Magnetic moments of Na3MgCo2F9 (P4/mmm)

The starting structure is that of K3MgCu2F9 (P4/mmm), with Cu replaced by Co, and K replaced by Na.

VASP relaxed the atoms and the lattice in PBE+U, with PBE PAW potentials (F, Na_pv, Mg, Co), a 520 eV cutoff, Gaussian smearing of 0.05 eV, U = 3.32 eV on Co d and 6×6×2 k-points along the computed cell's own vectors. r2SCAN was run once at that geometry, with no U, from the same starting spins. The spins are collinear and spin–orbit coupling is left out, so no moment has an orbital part. An atom's moment is the part within a sphere round it, so the atoms' moments needn't add up to the cell's. In a test, such moments on V to Ni lay typically 0.2 to 0.4 μB from measured ordered moments. In a test, a search of spin orders like the one below ended with antiparallel spins for three in four known antiferromagnets, and with parallel ones for seven in eight ferromagnets.

Computing times, on virtual CPUs of a shared Intel Xeon server
Method | k-points | Work | Runs | Total CPU time
PBE+U (VASP) | 6×6×2 | 1 cell of 15 atoms, relaxed | 6 | 65 min
r2SCAN (VASP) | 6×6×2 | 1 cell of 15 atoms, fixed geometry | 1 | 54 min
A total includes any relaxation, mostly from another method's geometry, and further runs for band edges, spin states, other properties or references, whose cells and meshes can differ.

A machine-learned potential finds that the relaxed structure, once disturbed, distorts and gains about 20 meV per atom or more. The PBE+U formation energy is against the pure elements, each relaxed by the same method but with no U on Co. It includes the fitted corrections of Wang et al. (2021) that the Materials Project uses: −0.462 eV for each F and −1.638 eV for each Co. In a test on known compounds, such values lay typically 0.05 eV per atom from measured enthalpies, and over 0.18 in one case of ten. It doesn't show whether the crystal is stable against other compounds.

The crystal is tetragonal (P4/mmm). Its 15-atom cell in POSCAR format:
Na3MgCo2F9
1.0
3.9805 0 0
0 3.9805 0
0 0 12.2259
F Na Mg Co
9 3 1 2
Direct
0.5 0 0
0.5 0 0.3305
0.5 0 0.6695
0.5 0.5 0.8394
0.5 0.5 0.1606
0.5 0.5 0.5
0 0.5 0
0 0.5 0.3305
0 0.5 0.6695
0 0 0.8417
0 0 0.1583
0 0 0.5
0.5 0.5 0
0.5 0.5 0.3307
0.5 0.5 0.6693

Spin moments in μB, in the same order of atoms:
PBE+U: 0.00 0.06 −0.06 −0.02 0.02 0.00 0.00 0.06 −0.06 0.00 0.00 0.00 0.00 2.80 −2.80
r2SCAN: 0.00 0.08 −0.08 −0.02 0.02 0.00 0.00 0.08 −0.08 0.00 0.00 0.00 0.00 2.76 −2.76

Property | Method and value
Net spin moment of the 15-atom cell | PBE+U gives 0.00 μB, r2SCAN gives 0.00 μB
Formation energy | PBE+U gives −2.844 eV/atom
Volume | PBE+U gives 12.91 Å³ per atom

In PBE+U the state given has antiparallel spins that cancel, and a gap at the computed k-points. Its spins started with sizes of 4 μB on Co. The crystal was first relaxed from a start with parallel spins, and one other pattern of signs was then tried at that geometry. That lay 10 meV per atom of Co below the first state, so it was relaxed in its turn and is the one given. The first had parallel spins, with a net moment of 6.00 μB for this cell. An order that wasn't tried may lie lower. The relaxation kept the symmetry of the atoms and their starting spins. Any distortions of under 0.02 Å were then averaged out.